Relaxed structures from a DFT study of interstitial Mg in AlSb (F-43m)

They can include metastable forms and reference structures, such as a clean host or a free molecule. Learned potentials proposed many of the starting structures, and made any amorphous part.

A periodic cell (Al64MgSb64), relaxed in r2SCAN+rVV10:
129
Lattice="-12.3163 0 12.3163 0 12.3163 12.3163 -12.3163 12.3163 0" pbc="T T T"
Al -6.147 3.066 3.102
Al -3.08 6.142 3.087
Al -9.24 6.163 3.096
Al -6.175 9.24 3.08
Al -9.245 12.321 3.076
Sb -4.613 4.616 4.632
Sb -7.696 7.701 4.628
Sb -10.778 10.776 4.612
Sb -13.859 13.857 4.609
Al -12.317 12.32 6.146
Al -9.225 3.082 6.174
Al -12.301 6.165 6.157
Al -6.153 6.161 6.166
Al -9.235 9.244 6.157
Al -18.456 12.322 6.167
Al -15.387 15.395 6.161
Al -9.246 15.397 6.151
Sb -7.685 4.621 7.713
Sb -10.767 7.705 7.696
Sb -4.613 7.705 7.7
Sb -13.853 10.773 7.677
Sb -7.701 10.789 7.698
Sb -16.914 13.861 7.705
Sb -10.781 13.856 7.692
Sb -13.848 16.934 7.7
Al -12.298 3.07 9.25
Al -9.233 6.163 9.242
Al -12.316 9.238 9.221
Al -6.163 9.24 9.233
Al -15.387 12.306 9.229
Al -9.254 12.312 9.241
Al -3.08 12.309 9.232
Al -18.464 15.39 9.247
Al -12.321 15.384 9.242
Al -6.174 15.367 9.222
Al -15.395 18.471 9.236
Al -9.256 18.453 9.229
Al -12.316 21.546 9.236
Al -21.546 12.322 9.255
Sb -13.824 7.665 10.748
Sb -10.765 4.618 10.783
Sb -7.698 7.704 10.782
Sb -16.943 10.8 10.769
Sb -10.794 10.776 10.785
Sb -4.622 10.774 10.774
Sb -13.855 13.842 10.784
Sb -7.71 13.849 10.78
Sb -20.01 13.862 10.794
Sb -16.926 16.931 10.786
Sb -10.777 16.919 10.783
Sb -13.853 20.005 10.778
Al -16.803 7.806 10.915
Al -12.312 6.144 12.317
Al -6.159 6.157 12.315
Al -9.246 9.24 12.319
Al -3.083 9.231 12.311
Al -18.482 12.311 12.322
Al -6.165 12.309 12.316
Al -0.002 12.315 12.313
Al -12.266 12.367 12.339
Al -21.549 15.4 12.323
Al -15.39 15.386 12.323
Al -9.227 15.399 12.326
Al -3.079 15.374 12.32
Al -12.315 18.465 12.318
Al -9.257 21.552 12.32
Al -6.207 18.421 12.356
Mg -15.187 9.414 12.521
Sb -13.866 4.614 13.847
Sb -13.859 23.088 13.849
Sb -16.962 7.667 13.891
Sb -10.792 7.708 13.857
Sb -20.032 10.774 13.853
Sb -7.701 10.771 13.86
Sb -16.929 13.843 13.861
Sb -4.628 13.848 13.856
Sb -23.098 13.859 13.851
Sb -10.739 13.884 13.876
Sb -20.013 16.942 13.865
Sb -13.852 16.93 13.861
Sb -7.719 16.903 13.901
Sb -16.932 20.007 13.857
Sb -10.779 20.005 13.861
Sb -13.667 10.957 14.05
Al -12.323 3.083 15.388
Al -9.25 6.165 15.389
Al -9.221 12.319 15.411
Al -3.081 12.313 15.39
Al -18.471 15.39 15.39
Al -12.307 15.403 15.407
Al -15.393 18.468 15.396
Al -18.476 21.546 15.394
Al -12.316 21.552 15.391
Al -12.254 9.257 15.462
Al -15.373 12.373 15.451
Sb -13.858 7.707 16.924
Sb -16.931 10.783 16.918
Sb -20.02 13.86 16.93
Sb -23.101 16.938 16.928
Sb -16.93 16.924 16.934
Sb -10.765 16.937 16.949
Sb -20.026 20.015 16.933
Sb -13.848 20.007 16.93
Sb -16.938 23.093 16.928
Sb -10.73 10.789 16.986
Sb -13.836 13.888 16.98
Sb -7.685 13.854 16.956
Al -12.326 6.161 18.465
Al -15.398 9.243 18.466
Al -18.478 12.313 18.461
Al -12.302 12.321 18.497
Al -15.39 15.403 18.487
Al -18.486 18.462 18.451
Al -21.536 21.551 18.501
Al -15.39 21.554 18.452
Sb -13.854 10.77 20.012
Sb -16.934 13.847 20.002
Sb -10.758 13.857 20.032
Sb -20.016 16.929 20.008
Sb -13.814 16.906 19.994
Sb -23.095 20.004 20.011
Sb -16.938 20.006 19.982
Sb -20.022 23.118 20.006
Al -15.363 18.424 21.505
Al -18.499 21.575 21.53
Sb -13.857 13.851 23.087
Sb -16.944 16.901 23.086
Sb -20.043 20 23.092
Sb -23.097 23.092 23.09

A periodic cell (Al64MgSb64, charge +1, atomic moments summing to 0.2 μB), relaxed in r2SCAN+rVV10:
129
Lattice="-12.3163 0 12.3163 0 12.3163 12.3163 -12.3163 12.3163 0" pbc="T T T"
Al -0.006 -0.001 0.007
Al -6.139 6.141 0.014
Al -9.246 9.246 0.014
Al -3.071 -0.001 3.071
Al -6.148 3.074 3.076
Al -0.006 3.065 3.071
Al -3.074 6.148 3.076
Al -9.233 6.152 3.086
Al -12.311 9.238 3.083
Al -6.158 9.229 3.084
Al -9.239 12.31 3.081
Sb -4.614 4.614 4.614
Sb -7.694 7.689 4.622
Sb -10.77 10.77 4.624
Sb -13.853 13.846 4.618
Al -6.136 0.004 6.143
Al -3.075 3.075 6.146
Al -0.012 6.14 6.14
Al -15.382 9.247 6.149
Al -9.254 15.38 6.144
Al -9.231 3.071 6.16
Al -6.156 6.146 6.157
Al -12.31 6.152 6.161
Al -9.234 9.227 6.161
Al -3.083 9.229 6.16
Al -12.313 12.311 6.155
Al -6.159 12.306 6.16
Sb -7.696 4.608 7.698
Sb -10.773 7.688 7.7
Sb -4.621 7.689 7.695
Sb -13.848 10.772 7.701
Sb -7.698 10.77 7.698
Sb -10.774 13.847 7.701
Sb -16.927 13.857 7.693
Sb -13.861 16.931 7.695
Al -12.314 3.07 9.243
Al -9.236 6.146 9.237
Al -3.085 6.152 9.234
Al -12.311 9.229 9.236
Al -6.16 9.229 9.234
Al -0.011 9.247 9.247
Al -15.372 12.335 9.225
Al -9.238 12.306 9.237
Al -3.081 12.311 9.239
Al -18.475 15.387 9.234
Al -12.337 15.371 9.223
Al -15.382 6.14 9.255
Al -18.383 9.325 9.327
Al -6.148 15.382 9.251
Al -9.327 18.385 9.329
Sb -10.779 4.613 10.778
Sb -13.848 7.693 10.777
Sb -7.7 7.69 10.773
Sb -16.865 10.838 10.845
Sb -10.775 10.766 10.775
Sb -4.625 10.773 10.771
Sb -7.702 13.849 10.773
Sb -20.019 13.852 10.773
Sb -13.854 13.854 10.786
Sb -16.939 16.928 10.772
Sb -10.84 16.864 10.841
Sb -13.861 20.008 10.772
Al -9.245 3.073 12.315
Al -12.319 6.147 12.318
Al -6.161 6.153 12.31
Al -15.37 9.22 12.339
Al -9.236 9.229 12.312
Al -3.082 9.239 12.31
Al -18.487 12.336 12.336
Al -12.31 12.308 12.312
Al -6.158 12.313 12.313
Al -15.4 15.396 12.313
Al -9.223 15.372 12.339
Al -3.072 15.38 12.322
Al -12.336 18.485 12.336
Sb -10.78 7.695 13.848
Sb -7.702 10.773 13.848
Sb -16.938 20.01 13.849
Sb -13.855 4.608 13.854
Sb -16.931 7.695 13.863
Sb -20.008 10.772 13.862
Sb -13.856 10.785 13.856
Sb -23.091 13.847 13.857
Sb -4.618 13.846 13.852
Sb -16.926 13.853 13.858
Sb -10.786 13.854 13.856
Sb -20.016 16.931 13.85
Sb -13.857 16.926 13.857
Sb -7.694 16.931 13.861
Sb -10.773 20.007 13.862
Sb -13.855 23.081 13.855
Al -9.255 6.142 15.382
Al -12.341 9.22 15.371
Al -6.149 9.248 15.381
Al -15.401 12.308 15.401
Al -9.222 12.338 15.374
Al -18.491 15.371 15.375
Al -12.313 15.397 15.401
Al -15.378 18.487 15.377
Sb -13.862 7.694 16.934
Sb -16.937 10.767 16.939
Sb -10.845 10.841 16.863
Sb -20.013 13.847 16.939
Sb -13.858 13.853 16.926
Sb -7.688 13.854 16.934
Sb -23.1 16.922 16.926
Sb -16.872 16.865 16.873
Sb -10.771 16.928 16.94
Sb -20.018 20.012 16.925
Sb -13.85 20.008 16.938
Sb -16.924 23.088 16.925
Al -9.329 9.327 18.383
Al -18.389 18.384 18.387
Al -12.337 12.335 18.487
Al -15.375 15.37 18.491
Sb -13.861 10.772 20.01
Sb -16.94 13.848 20.013
Sb -10.771 13.851 20.016
Sb -20.02 16.924 20.013
Sb -13.85 16.929 20.017
Sb -23.102 20.008 20.01
Mg -20.017 20.015 20.014
Sb -16.925 20.009 20.016
Sb -20.011 23.098 20.011
Al -9.253 12.313 21.569
Sb -13.856 13.846 23.091
Sb -16.928 16.921 23.1
Sb -20.008 20.01 23.103
Sb -23.101 23.087 23.103

A periodic cell (Al64MgSb64, charge +2), relaxed in r2SCAN+rVV10:
129
Lattice="-12.3163 0 12.3163 0 12.3163 12.3163 -12.3163 12.3163 0" pbc="T T T"
Al -6.156 3.075 3.1
Al -9.234 6.161 3.099
Sb -4.615 4.629 4.618
Sb -7.688 7.705 4.62
Sb -10.762 10.76 4.604
Sb -13.873 13.87 4.603
Al -12.41 12.22 6.068
Al -9.23 3.083 6.168
Al -3.097 3.075 6.157
Al -12.311 6.155 6.162
Al -6.158 6.158 6.161
Al -9.24 9.22 6.161
Al -18.471 12.315 6.163
Sb -10.838 13.792 7.635
Sb -7.69 4.622 7.702
Sb -10.771 7.69 7.702
Sb -4.616 7.704 7.689
Sb -13.871 10.757 7.716
Sb -7.681 10.762 7.683
Sb -16.938 13.859 7.701
Sb -13.87 16.954 7.676
Al -9.237 0.012 9.238
Al -12.312 3.08 9.238
Al -6.161 3.079 9.239
Al -9.234 6.149 9.238
Al -15.379 6.159 9.241
Al -3.094 6.16 9.235
Al -12.313 9.217 9.236
Al -6.16 9.216 9.242
Al -18.475 9.259 9.237
Al -9.236 12.232 9.239
Al -15.409 12.317 9.234
Al -12.4 15.395 9.23
Mg -9.243 15.377 9.241
Sb -10.777 4.618 10.774
Sb -13.856 7.702 10.787
Sb -7.697 7.687 10.777
Sb -16.934 10.783 10.783
Sb -10.79 10.761 10.794
Sb -4.606 10.76 10.762
Sb -13.864 13.839 10.79
Sb -7.634 13.793 10.842
Sb -20.015 13.863 10.777
Sb -16.936 16.936 10.77
Sb -10.827 16.988 10.83
Sb -13.864 20.025 10.755
Al -15.381 3.076 12.319
Al -9.241 3.078 12.31
Al -18.465 6.174 12.327
Al -12.314 6.154 12.312
Al -15.392 9.247 12.319
Al -9.232 9.215 12.315
Al -21.557 9.259 12.315
Al -18.478 12.324 12.312
Al -12.318 12.31 12.327
Al -0.006 12.314 12.312
Al -15.405 15.401 12.31
Al -18.475 18.465 12.315
Al -15.396 21.541 12.327
Al -6.069 12.22 12.411
Al -9.228 15.396 12.404
Al -12.397 18.556 12.399
Sb -23.101 13.857 13.845
Sb -16.936 13.863 13.847
Sb -20.022 16.934 13.849
Sb -13.852 23.084 13.85
Sb -13.86 4.629 13.856
Sb -16.931 7.714 13.861
Sb -10.787 7.701 13.854
Sb -20.01 10.784 13.855
Sb -13.861 10.787 13.865
Sb -7.716 10.758 13.874
Sb -10.785 13.843 13.873
Sb -4.605 13.87 13.873
Sb -13.863 16.916 13.868
Sb -7.675 16.954 13.874
Sb -16.938 20 13.856
Sb -10.754 20.024 13.867
Al -12.322 3.074 15.374
Al -15.396 6.167 15.395
Al -9.241 6.157 15.376
Al -18.474 9.248 15.397
Al -12.315 9.246 15.394
Al -21.565 12.317 15.374
Al -15.394 12.338 15.396
Al -9.229 12.32 15.418
Al -18.481 15.397 15.377
Al -12.307 15.403 15.416
Al -15.397 18.473 15.398
Al -18.466 21.54 15.399
Al -12.328 21.542 15.395
Al -15.397 24.606 15.396
Sb -13.86 7.714 16.929
Sb -16.927 10.787 16.927
Sb -10.781 10.784 16.937
Sb -20.005 13.838 16.917
Sb -13.85 13.865 16.943
Sb -7.692 13.859 16.947
Sb -16.931 16.915 16.927
Sb -10.767 16.939 16.945
Sb -23.116 16.951 16.916
Sb -20.041 20.023 16.926
Sb -13.855 20.001 16.938
Sb -16.942 23.085 16.942
Al -21.563 15.392 18.387
Al -18.398 18.555 18.395
Al -12.326 6.173 18.462
Al -15.396 9.248 18.474
Al -9.235 9.26 18.477
Al -18.469 12.311 18.466
Al -12.311 12.326 18.48
Al -15.38 15.403 18.482
Al -15.399 21.541 18.465
Sb -13.857 10.787 20.011
Sb -16.924 13.843 20.002
Sb -10.774 13.865 20.016
Sb -13.849 16.94 20.021
Sb -19.968 16.985 19.963
Sb -23.111 20.035 19.997
Sb -16.928 20.023 20.038
Sb -20.015 23.104 20.018
Al -12.316 9.261 21.556
Al -15.383 12.32 21.56
Al -18.393 15.395 21.56
Al -21.555 18.565 21.553
Sb -13.853 13.862 23.093
Sb -16.922 16.953 23.114
Sb -19.999 20.034 23.11
Sb -23.092 23.106 23.091

A periodic cell (Al27MgSb27, charge +1, atomic moments summing to 0.3 μB), relaxed in r2SCAN+rVV10:
55
Lattice="9.2372 0 -9.2372 0 9.2372 -9.2372 9.2372 9.2372 0" pbc="T T T"
Sb 10.81 10.765 -16.924
Sb 13.87 13.84 -16.933
Sb 16.946 16.895 -16.925
Al 9.257 6.155 -15.367
Al 12.328 9.228 -15.366
Sb 10.724 13.802 -13.905
Sb 13.934 16.999 -13.91
Sb 10.793 7.692 -13.837
Sb 7.707 10.767 -13.822
Sb 13.878 10.775 -13.848
Sb 16.956 13.848 -13.842
Al 6.221 6.168 -12.299
Al 3.097 9.23 -12.298
Al 9.259 9.226 -12.304
Al 15.393 9.224 -12.297
Al 6.162 12.31 -12.301
Al 12.332 12.262 -12.295
Mg 12.332 15.407 -12.303
Sb 10.79 4.609 -10.764
Sb 13.864 7.683 -10.767
Sb 4.633 10.768 -10.762
Sb 10.778 10.77 -10.751
Sb 16.945 10.769 -10.785
Sb 7.701 13.843 -10.756
Sb 7.719 7.714 -10.747
Sb 13.934 13.807 -10.693
Sb 10.733 16.999 -10.688
Al 3.097 6.167 -9.162
Al 9.262 6.154 -9.235
Al 6.177 9.25 -9.215
Al 12.333 9.223 -9.238
Al 3.089 12.306 -9.236
Al 9.251 12.322 -9.214
Al 6.159 15.383 -9.233
Al 9.144 0.051 -9.13
Al 6.245 2.988 -9.148
Sb 7.708 4.65 -7.682
Sb 4.65 7.714 -7.666
Sb 10.777 7.714 -7.694
Sb 7.715 10.786 -7.68
Sb 13.847 10.767 -7.684
Sb 10.786 13.851 -7.667
Al 6.269 0.05 -6.249
Al 9.175 2.99 -6.219
Al 12.332 6.162 -6.202
Al 3.093 3.073 -6.133
Al 6.161 6.154 -6.122
Al 9.248 9.247 -6.144
Al 6.176 12.32 -6.146
Sb 4.629 4.609 -4.6
Sb 7.705 7.712 -4.609
Sb 10.794 10.767 -4.6
Al 0.021 3.072 -3.067
Al 3.089 6.144 -3.066
Al 9.197 6.165 -3.053

A periodic cell (Al27MgSb27, charge +1, atomic moments summing to 0.3 μB), relaxed in r2SCAN+rVV10:
55
Lattice="9.2372 0 -9.2372 0 9.2372 -9.2372 9.2372 9.2372 0" pbc="T T T"
Sb 10.788 10.763 -16.928
Sb 13.867 13.841 -16.921
Sb 16.951 16.926 -16.927
Al 9.285 12.309 -15.381
Al 12.34 15.376 -15.379
Al 15.413 18.433 -15.382
Sb 7.667 10.822 -13.885
Sb 10.794 7.679 -13.85
Sb 13.866 10.76 -13.843
Sb 16.94 13.834 -13.849
Sb 10.791 13.855 -13.835
Sb 13.868 16.931 -13.837
Al 9.169 9.293 -12.385
Al 3.087 9.23 -12.301
Al 6.174 12.313 -12.272
Al 12.34 12.31 -12.314
Al 9.251 15.393 -12.299
Al 15.403 15.367 -12.316
Sb 10.787 4.606 -10.768
Sb 7.703 7.685 -10.757
Mg 10.791 7.674 -10.765
Sb 13.875 7.686 -10.774
Sb 4.632 10.764 -10.768
Sb 10.785 10.778 -10.758
Sb 16.948 10.768 -10.762
Sb 13.866 13.848 -10.76
Sb 7.716 13.855 -10.76
Sb 10.794 16.926 -10.762
Al 6.174 3.072 -9.247
Al 3.089 6.146 -9.223
Al 0.015 9.225 -9.232
Al 6.157 9.235 -9.208
Al 3.101 12.297 -9.219
Al 9.232 12.313 -9.206
Al 6.169 15.373 -9.214
Al 9.168 6.052 -9.143
Al 12.408 9.297 -9.14
Sb 4.628 7.682 -7.689
Sb 10.776 7.69 -7.673
Sb 7.703 10.766 -7.678
Sb 10.791 13.845 -7.684
Sb 7.654 4.562 -7.619
Sb 13.914 10.814 -7.639
Al 3.103 9.23 -6.158
Al 3.07 3.073 -6.141
Al 6.175 6.173 -6.139
Al 9.234 9.24 -6.131
Al 6.16 12.297 -6.145
Al 9.236 15.365 -6.15
Sb 4.698 4.561 -4.662
Sb 7.715 7.691 -4.599
Sb 10.793 10.77 -4.605
Al 3.173 6.049 -3.152
Al 6.18 9.236 -3.078
Al 9.238 12.297 -3.079

A periodic cell (Al27MgSb27, charge +2), relaxed in HSE06:
55
Lattice="9.2372 0 -9.2372 0 9.2372 -9.2372 9.2372 9.2372 0" pbc="T T T"
Al 18.461 18.464 -18.462
Sb 10.754 10.772 -16.934
Sb 13.83 13.864 -16.927
Sb 16.925 16.94 -16.924
Al 9.232 6.182 -15.397
Al 12.278 9.238 -15.401
Sb 10.766 13.87 -13.855
Sb 10.768 7.702 -13.837
Sb 7.675 10.8 -13.844
Sb 13.84 10.787 -13.843
Mg 13.839 13.878 -13.845
Sb 16.928 13.863 -13.833
Sb 13.85 16.944 -13.841
Al 9.235 3.058 -12.277
Al 12.31 6.165 -12.309
Al 15.401 9.239 -12.28
Al 9.231 9.262 -12.348
Al 6.265 6.275 -12.195
Al 12.218 12.247 -12.212
Sb 10.772 4.632 -10.774
Sb 13.839 7.703 -10.769
Sb 4.606 10.8 -10.779
Sb 16.933 10.772 -10.755
Sb 7.675 13.873 -10.776
Sb 13.86 13.869 -10.762
Sb 10.765 16.943 -10.762
Sb 7.765 7.793 -10.679
Sb 10.71 10.747 -10.707
Al 6.174 3.061 -9.217
Al 12.276 3.059 -9.235
Al 9.225 6.112 -9.22
Al 3.054 6.184 -9.22
Al 15.396 6.184 -9.23
Al 6.092 9.259 -9.214
Al 12.35 9.261 -9.227
Al 9.223 12.38 -9.22
Sb 10.686 7.788 -7.759
Sb 7.675 4.63 -7.672
Sb 4.605 7.701 -7.672
Sb 7.736 10.742 -7.737
Sb 13.848 10.798 -7.672
Sb 10.78 13.869 -7.672
Al 12.202 6.279 -6.253
Al 6.17 0.01 -6.165
Al 9.222 3.062 -6.17
Al 6.231 12.242 -6.231
Al 3.078 3.097 -6.137
Al 6.141 6.165 -6.136
Al 9.217 9.259 -6.094
Sb 4.607 4.635 -4.605
Sb 7.676 7.702 -4.604
Sb 10.781 10.798 -4.605
Al 6.141 3.1 -3.074
Al 9.222 6.186 -3.051
Al 3.05 0.008 -3.047

A periodic cell (Al27MgSb27, charge +1, net moment 1 μB), relaxed in HSE06:
55
Lattice="9.2372 0 -9.2372 0 9.2372 -9.2372 9.2372 9.2372 0" pbc="T T T"
Sb 10.76 10.777 -16.928
Sb 13.843 13.865 -16.925
Sb 16.927 16.938 -16.926
Al 9.236 6.176 -15.388
Al 12.294 9.242 -15.389
Sb 10.766 7.712 -13.836
Sb 7.68 10.798 -13.847
Sb 13.841 10.796 -13.843
Sb 10.768 13.867 -13.843
Mg 13.84 13.865 -13.845
Sb 16.929 13.861 -13.847
Sb 13.846 16.955 -13.845
Al 9.229 3.074 -12.289
Al 12.306 6.169 -12.305
Al 15.388 9.241 -12.294
Al 9.226 9.26 -12.332
Al 6.24 6.248 -12.214
Al 12.22 12.229 -12.215
Sb 10.767 4.634 -10.766
Sb 13.836 7.711 -10.766
Sb 4.604 10.796 -10.771
Sb 16.926 10.778 -10.761
Sb 7.676 13.875 -10.775
Sb 13.843 13.866 -10.76
Sb 10.764 16.94 -10.761
Sb 7.74 7.775 -10.706
Sb 10.693 10.744 -10.688
Al 6.162 3.075 -9.222
Al 12.289 3.074 -9.227
Al 9.225 6.134 -9.22
Al 3.062 6.177 -9.215
Al 15.389 6.177 -9.234
Al 18.462 9.234 -9.226
Al 6.112 9.26 -9.219
Al 12.335 9.261 -9.221
Al 9.225 12.374 -9.219
Sb 7.759 10.743 -7.752
Sb 7.682 4.632 -7.677
Sb 4.61 7.711 -7.678
Sb 10.704 7.782 -7.739
Sb 13.851 10.797 -7.676
Sb 10.779 13.875 -7.671
Al 6.164 0.01 -6.159
Al 9.227 3.075 -6.158
Al 12.215 6.254 -6.241
Al 6.227 12.229 -6.232
Al 3.075 3.093 -6.139
Al 6.144 6.17 -6.14
Al 9.224 9.261 -6.108
Sb 4.607 4.637 -4.604
Sb 7.682 7.71 -4.606
Sb 10.776 10.797 -4.598
Al 3.057 0.009 -3.052
Al 6.142 3.094 -3.071
Al 9.219 6.176 -3.059

A periodic cell (Al27MgSb27), relaxed in HSE06:
55
Lattice="9.2372 0 -9.2372 0 9.2372 -9.2372 9.2372 9.2372 0" pbc="T T T"
Al 9.271 9.282 -18.454
Al 12.334 12.354 -18.444
Al 15.416 15.429 -18.441
Sb 10.801 10.816 -16.9
Sb 13.872 13.895 -16.9
Sb 16.978 16.974 -16.912
Al 12.348 9.272 -15.375
Al 9.262 12.344 -15.356
Al 15.399 12.339 -15.363
Al 12.331 15.421 -15.352
Sb 10.831 7.707 -13.86
Sb 7.728 10.836 -13.803
Sb 13.863 10.816 -13.809
Sb 10.805 13.878 -13.806
Sb 16.955 13.873 -13.818
Sb 13.865 16.974 -13.798
Al 7.861 7.834 -13.666
Al 9.266 3.101 -12.276
Al 12.338 6.19 -12.278
Al 3.083 9.278 -12.27
Al 15.41 9.277 -12.275
Al 6.186 12.351 -12.266
Al 9.26 15.426 -12.282
Al 6.135 6.138 -12.227
Al 12.387 12.399 -12.25
Mg 9.476 9.432 -12.061
Sb 10.792 4.659 -10.743
Sb 7.672 7.702 -10.7
Sb 13.867 7.748 -10.727
Sb 4.637 10.814 -10.74
Sb 16.952 10.818 -10.738
Sb 7.735 13.891 -10.726
Sb 13.877 13.893 -10.665
Sb 10.794 16.969 -10.741
Sb 10.981 10.99 -10.552
Al 6.207 3.12 -9.169
Al 3.117 6.228 -9.181
Al 9.257 6.187 -9.195
Al 6.17 9.283 -9.189
Al 12.395 9.294 -9.135
Al 9.283 12.4 -9.147
Sb 10.81 7.741 -7.663
Sb 7.725 10.826 -7.661
Sb 10.864 13.897 -7.659
Sb 7.74 4.663 -7.639
Sb 4.671 7.748 -7.639
Sb 13.908 10.848 -7.62
Al 0.065 6.142 -6.162
Al 6.178 0.062 -6.125
Al 3.128 3.129 -6.091
Al 6.197 6.196 -6.103
Al 9.262 9.276 -6.127
Sb 4.664 4.666 -4.554
Sb 7.727 7.749 -4.573
Sb 10.802 10.817 -4.588

A periodic cell (Al27MgSb27, charge +2), relaxed in DD-RSH-CAM:
55
Lattice="9.2372 0 -9.2372 0 9.2372 -9.2372 9.2372 9.2372 0" pbc="T T T"
Al 18.461 18.464 -18.462
Sb 10.754 10.772 -16.934
Sb 13.83 13.864 -16.927
Sb 16.925 16.94 -16.924
Al 9.232 6.182 -15.397
Al 12.278 9.238 -15.401
Sb 10.766 13.87 -13.855
Sb 10.768 7.702 -13.837
Sb 7.675 10.8 -13.844
Sb 13.84 10.787 -13.843
Mg 13.839 13.878 -13.845
Sb 16.928 13.863 -13.833
Sb 13.85 16.944 -13.841
Al 9.235 3.058 -12.277
Al 12.31 6.165 -12.309
Al 15.401 9.239 -12.28
Al 9.231 9.262 -12.348
Al 6.265 6.275 -12.195
Al 12.218 12.247 -12.212
Sb 10.772 4.632 -10.774
Sb 13.839 7.703 -10.769
Sb 4.606 10.8 -10.779
Sb 16.933 10.772 -10.755
Sb 7.675 13.873 -10.776
Sb 13.86 13.869 -10.762
Sb 10.765 16.943 -10.762
Sb 7.765 7.793 -10.679
Sb 10.71 10.747 -10.707
Al 6.174 3.061 -9.217
Al 12.276 3.059 -9.235
Al 9.225 6.112 -9.22
Al 3.054 6.184 -9.22
Al 15.396 6.184 -9.23
Al 6.092 9.259 -9.214
Al 12.35 9.261 -9.227
Al 9.223 12.38 -9.22
Sb 10.686 7.788 -7.759
Sb 7.675 4.63 -7.672
Sb 4.605 7.701 -7.672
Sb 7.736 10.742 -7.737
Sb 13.848 10.798 -7.672
Sb 10.78 13.869 -7.672
Al 12.202 6.279 -6.253
Al 6.17 0.01 -6.165
Al 9.222 3.062 -6.17
Al 6.231 12.242 -6.231
Al 3.078 3.097 -6.137
Al 6.141 6.165 -6.136
Al 9.217 9.259 -6.094
Sb 4.607 4.635 -4.605
Sb 7.676 7.702 -4.604
Sb 10.781 10.798 -4.605
Al 6.141 3.1 -3.074
Al 9.222 6.186 -3.051
Al 3.05 0.008 -3.047

A periodic cell (Al27MgSb27, charge +1, net moment 1 μB), relaxed in DD-RSH-CAM:
55
Lattice="9.2372 0 -9.2372 0 9.2372 -9.2372 9.2372 9.2372 0" pbc="T T T"
Sb 10.76 10.777 -16.928
Sb 13.843 13.865 -16.925
Sb 16.927 16.938 -16.926
Al 9.236 6.176 -15.388
Al 12.294 9.242 -15.389
Sb 10.766 7.712 -13.836
Sb 7.68 10.798 -13.847
Sb 13.841 10.796 -13.843
Sb 10.768 13.867 -13.843
Mg 13.84 13.865 -13.845
Sb 16.929 13.861 -13.847
Sb 13.846 16.955 -13.845
Al 9.229 3.074 -12.289
Al 12.306 6.169 -12.305
Al 15.388 9.241 -12.294
Al 9.226 9.26 -12.332
Al 6.24 6.248 -12.214
Al 12.22 12.229 -12.215
Sb 10.767 4.634 -10.766
Sb 13.836 7.711 -10.766
Sb 4.604 10.796 -10.771
Sb 16.926 10.778 -10.761
Sb 7.676 13.875 -10.775
Sb 13.843 13.866 -10.76
Sb 10.764 16.94 -10.761
Sb 7.74 7.775 -10.706
Sb 10.693 10.744 -10.688
Al 6.162 3.075 -9.222
Al 12.289 3.074 -9.227
Al 9.225 6.134 -9.22
Al 3.062 6.177 -9.215
Al 15.389 6.177 -9.234
Al 18.462 9.234 -9.226
Al 6.112 9.26 -9.219
Al 12.335 9.261 -9.221
Al 9.225 12.374 -9.219
Sb 7.759 10.743 -7.752
Sb 7.682 4.632 -7.677
Sb 4.61 7.711 -7.678
Sb 10.704 7.782 -7.739
Sb 13.851 10.797 -7.676
Sb 10.779 13.875 -7.671
Al 6.164 0.01 -6.159
Al 9.227 3.075 -6.158
Al 12.215 6.254 -6.241
Al 6.227 12.229 -6.232
Al 3.075 3.093 -6.139
Al 6.144 6.17 -6.14
Al 9.224 9.261 -6.108
Sb 4.607 4.637 -4.604
Sb 7.682 7.71 -4.606
Sb 10.776 10.797 -4.598
Al 3.057 0.009 -3.052
Al 6.142 3.094 -3.071
Al 9.219 6.176 -3.059

A periodic cell (Al27MgSb27), relaxed in DD-RSH-CAM:
55
Lattice="9.2372 0 -9.2372 0 9.2372 -9.2372 9.2372 9.2372 0" pbc="T T T"
Al 9.27 9.281 -18.454
Al 12.334 12.354 -18.444
Al 15.416 15.429 -18.44
Sb 10.801 10.816 -16.901
Sb 13.872 13.895 -16.9
Sb 16.979 16.975 -16.91
Al 12.347 9.273 -15.374
Al 9.262 12.342 -15.355
Al 15.399 12.339 -15.363
Al 12.331 15.422 -15.352
Sb 10.828 7.708 -13.86
Sb 7.73 10.833 -13.801
Sb 13.863 10.817 -13.809
Sb 10.805 13.878 -13.807
Sb 16.954 13.875 -13.818
Sb 13.867 16.973 -13.798
Al 7.86 7.833 -13.667
Al 9.265 3.102 -12.277
Al 12.337 6.191 -12.278
Al 3.083 9.278 -12.271
Al 15.41 9.276 -12.275
Al 6.186 12.35 -12.266
Al 12.386 12.398 -12.251
Al 9.259 15.426 -12.282
Al 6.135 6.138 -12.225
Mg 9.476 9.429 -12.062
Sb 10.791 4.659 -10.743
Sb 7.673 7.704 -10.703
Sb 13.867 7.748 -10.728
Sb 4.636 10.814 -10.74
Sb 16.952 10.818 -10.738
Sb 7.734 13.891 -10.726
Sb 13.875 13.892 -10.664
Sb 10.794 16.969 -10.742
Sb 10.98 10.989 -10.552
Al 6.208 3.12 -9.169
Al 3.117 6.229 -9.181
Al 9.257 6.188 -9.196
Al 6.17 9.283 -9.19
Al 12.395 9.293 -9.134
Al 9.282 12.4 -9.147
Sb 10.809 7.741 -7.663
Sb 7.725 10.826 -7.661
Sb 10.866 13.896 -7.66
Sb 7.741 4.663 -7.638
Sb 4.671 7.749 -7.639
Sb 13.908 10.849 -7.62
Al 0.066 6.141 -6.162
Al 6.178 0.063 -6.124
Al 3.128 3.129 -6.09
Al 6.198 6.196 -6.103
Al 9.261 9.275 -6.127
Sb 4.665 4.667 -4.553
Sb 7.727 7.749 -4.573
Sb 10.802 10.817 -4.589
